Crystal record: Au2CdZn (I4/mmm)

This crystal was modelled from Au2AgZn (Pmmm) by replacing Ag by Cd, then relaxing it anew from a structure of space group C2/m.

Method
VASP relaxed the cell in r2SCAN, with PBE PAW potentials (Zn, Cd, Au), a 450 eV cutoff, Gaussian smearing of 0.1 eV. That geometry also served for the hybrid HSE06 (VASP). A copy was also relaxed with PBEsol (GPAW).

Computing times, on virtual CPUs of a shared AMD EPYC server
Method | k-points | One run
r2SCAN (VASP) | 12×12×10 | not given
r2SCAN (GPAW) | 12×12×10 | 20 min on 8 CPUs
PBEsol (GPAW) | 12×12×10 | 7.7 min on 8 CPUs
SCAN (GPAW) | 12×12×10 | 18 min on 8 CPUs
MS1 (VASP) | 12×12×10 | not given
HSE06 (VASP) | 10×10×8 | not given
RPA@r2SCAN (VASP) | n/a | not given
One run is the wall time to compute the 4-atom cell from scratch, at fixed geometry with those k-points, plus any analysis of its bands, orbitals and charges, which differs between methods. HSE06 (VASP) takes its exact exchange from every second k-point along each axis. The RPA's time for a cell covers about twenty starts of its program, on the primitive cell and several k-meshes, which count as one run.

The cell relaxed into a higher symmetry, space group 139. The cell's proportions changed by 43% as it relaxed. Relaxed with r2SCAN (GPAW) in place of r2SCAN (VASP), this cell has proportions that differ by 4%, so its geometry is uncertain. The Fermi velocity is from interpolated bands, which at times puts it 10 to 20% too low. HSE06 tends to make a metal's bands too wide and its moments too large, so a GGA is often nearer to measurement. The density of states is a broadened average over interpolated bands, and can be 20% or more from the value at the Fermi level itself. The k-mesh alone can make changes of about 3% in the density of states, so its trend here is hardly resolved.

Properties
Property | r2SCAN | HSE06 | PBEsol
Formation energy (eV/atom) | −0.166 | n/a | −0.181
Volume per atom (Å³) | 17.37 | n/a | 16.92
Density of states at E_F (states/eV per atom) | 0.24 | 0.21 | 0.25
Highest phonon at Γ (cm⁻¹) | n/a | n/a | 155
Mean Fermi velocity (10⁵ m/s) | 15.1 | 16.9 | 14.4

It has no band gap in r2SCAN. It has none in HSE06 either. The machine-learned potential PET-OMat-S has no result, as it relaxes the crystal to another structure.

Stability
At 0 K, PBEsol finds no imaginary vibration at the zone centre. In r2SCAN another structure, of space group P4/mmm, lies 52 meV/atom lower. The RPA's numerical error is about 5 meV per atom in a crystal with a clear gap and 15 in one without, or at times three times that, so it doesn't resolve smaller differences. In RPA@r2SCAN (VASP), at the r2SCAN geometry, this crystal's formation energy from the elements is −0.198 eV/atom, and another structure, of space group P4/mmm, lies 44 meV/atom lower.

Structure
The crystal is tetragonal, I4/mmm (No. 139), with a = 4.521 Å, c = 6.800 Å. Its sites are Zn 2b (0, 0, 1/2); Cd 2a (0, 0, 0); Au 4d (0, 1/2, 1/4).